Relaxed structures: Mg2C3

In Mg2C3, every Mg atom was replaced by Be, Ca, Sr or Ba. Each began in the structure of Mg2C3, and the atoms and the lattice relaxed within its symmetry.

Mg2C3 (Pnnm), relaxed in vdW-DF3-opt1 (Quantum ESPRESSO):
{"group": "Pnnm", "cell": {"a": 5.274, "b": 6.391, "c": 3.698}, "sites": [["C", "2a", 0, 0, 0], ["C", "4g", 0.2079, 0.882, 0], ["Mg", "4g", 0.1081, 0.7083, 0.5]]}

Mg2C3 (Pnnm), relaxed in PBEsol+D3(BJ) (VASP):
{"group": "Pnnm", "cell": {"a": 5.24, "b": 6.337, "c": 3.666}, "sites": [["C", "2a", 0, 0, 0], ["C", "4g", 0.2095, 0.8824, 0], ["Mg", "4g", 0.1091, 0.7087, 0.5]]}

Be2C3 (Pnnm), relaxed in vdW-DF3-opt1 (Quantum ESPRESSO):
{"group": "Pnnm", "cell": {"a": 4.759, "b": 5.454, "c": 3.13}, "sites": [["Be", "4g", 0.1031, 0.6921, 0.5], ["C", "2a", 0, 0, 0], ["C", "4g", 0.2265, 0.862, 0]]}

Be2C3 (Pnnm), relaxed in PBEsol+D3(BJ) (VASP):
{"group": "Pnnm", "cell": {"a": 4.737, "b": 5.393, "c": 3.102}, "sites": [["Be", "4g", 0.1045, 0.6919, 0.5], ["C", "2a", 0, 0, 0], ["C", "4g", 0.2281, 0.8621, 0]]}

Ca2C3 (Pnnm), relaxed in vdW-DF3-opt1 (Quantum ESPRESSO):
{"group": "Pnnm", "cell": {"a": 5.588, "b": 6.832, "c": 4.343}, "sites": [["C", "2a", 0, 0, 0], ["C", "4g", 0.2011, 0.8939, 0], ["Ca", "4g", 0.1138, 0.7298, 0.5]]}

Ca2C3 (Pnnm), relaxed in PBEsol+D3(BJ) (VASP):
{"group": "Pnnm", "cell": {"a": 5.547, "b": 6.736, "c": 4.315}, "sites": [["C", "2a", 0, 0, 0], ["C", "4g", 0.2029, 0.8938, 0], ["Ca", "4g", 0.1148, 0.7318, 0.5]]}

Sr2C3 (Pnnm), unstable to distortion according to a learned potential, relaxed in vdW-DF3-opt1 (Quantum ESPRESSO):
{"group": "Pnnm", "cell": {"a": 5.866, "b": 7.099, "c": 4.69}, "sites": [["C", "2a", 0, 0, 0], ["C", "4g", 0.1951, 0.9016, 0], ["Sr", "4g", 0.1085, 0.7393, 0.5]]}

Sr2C3 (Pnnm), unstable to distortion according to a learned potential, relaxed in PBEsol+D3(BJ) (VASP):
{"group": "Pnnm", "cell": {"a": 5.824, "b": 7.02, "c": 4.658}, "sites": [["C", "2a", 0, 0, 0], ["C", "4g", 0.1964, 0.9014, 0], ["Sr", "4g", 0.1097, 0.7406, 0.5]]}

Ba2C3 (Pnnm), relaxed in PBEsol (our DFT code):
{"group": "Pnnm", "cell": {"a": 6.719, "b": 7.421, "c": 4.518}, "sites": [["Ba", "4g", 0.0455, 0.7547, 0.5], ["C", "2a", 0, 0, 0], ["C", "4g", 0.1917, 0.9539, 0]]}

Ba2C3 (Pnnm), relaxed in vdW-DF3-opt1 (Quantum ESPRESSO):
{"group": "Pnnm", "cell": {"a": 6.742, "b": 7.478, "c": 4.533}, "sites": [["Ba", "4g", 0.045, 0.7542, 0.5], ["C", "2a", 0, 0, 0], ["C", "4g", 0.1916, 0.9545, 0]]}

Ba2C3 (Pnnm), relaxed in PBEsol+D3(BJ) (VASP):
{"group": "Pnnm", "cell": {"a": 6.685, "b": 7.356, "c": 4.449}, "sites": [["Ba", "4g", 0.0454, 0.7538, 0.5], ["C", "2a", 0, 0, 0], ["C", "4g", 0.1927, 0.9545, 0]]}
